Crystal record: Sc5NiAg4 (P4/mmm)

The starting structure is a calculated one from the Alexandria database (agm003643238).

How was it computed?
The geometry is from r2SCAN (our DFT code, 500 eV cutoff) under symmetry constraints. Single-point runs followed with the hybrid HSE06 (our DFT code). Values from PBEsol (our DFT code) and the machine-learned potential PET-OMat-S follow a separate relaxation.

Computing times, on virtual CPUs of a shared AMD EPYC server
Method | k-points | One run
r2SCAN (our DFT code) | 9×9×2 | 48 s on 1 CPU
r2SCAN (VASP) | 9×9×2 | not given
PBEsol (our DFT code) | 9×9×2 | 36 s on 1 CPU
r2SCAN (our DFT code, second run) | 9×9×2 | 36 s on 1 CPU
HSE06 (our DFT code) | 9×9×2 | 1.9 min on 6 CPUs
PET-OMat-S | n/a | under 1 s on 1 CPU
One run is the wall time to compute the 10-atom cell from scratch, at fixed geometry with those k-points, plus any analysis of its bands, orbitals and charges, which differs between methods.

The properties listed below are for a state with no moment on Ni. HSE06 tends to make a metal's bands too wide and its moments too large, so a GGA is often nearer to measurement. The density of states is a broadened average over interpolated bands, and can be 20% or more from the value at the Fermi level itself.

What does the calculation predict?
Property | r2SCAN | HSE06 | PBEsol | PET-OMat-S
Formation energy (eV/atom) | −0.310 | n/a | −0.331 | −0.322
Volume per atom (Å³) | 19.05 | n/a | 18.52 | 19.38
Bulk modulus (GPa) | n/a | n/a | 96 | 84
Density of states at E_F (states/eV per atom) | 0.75 | 0.59 | 0.84 | n/a
Highest phonon at Γ (cm⁻¹) | n/a | n/a | 251 | 242

It has no band gap in r2SCAN. It has none in HSE06 either.

What is known of its stability?
At 0 K, PBEsol finds no imaginary vibration at the zone centre.

Where are the atoms?
The crystal is tetragonal (P4/mmm). Its primitive cell in extended XYZ format, in Å:
10
Lattice="3.313 0 0 0 3.313 0 0 0 17.3551" pbc="T T T"
Sc 0 0 0
Sc 0 0 3.574
Sc 0 0 13.781
Sc 0 0 7.178
Sc 0 0 10.177
Ni 1.657 1.657 8.678
Ag 1.657 1.657 1.778
Ag 1.657 1.657 15.577
Ag 1.657 1.657 5.358
Ag 1.657 1.657 11.997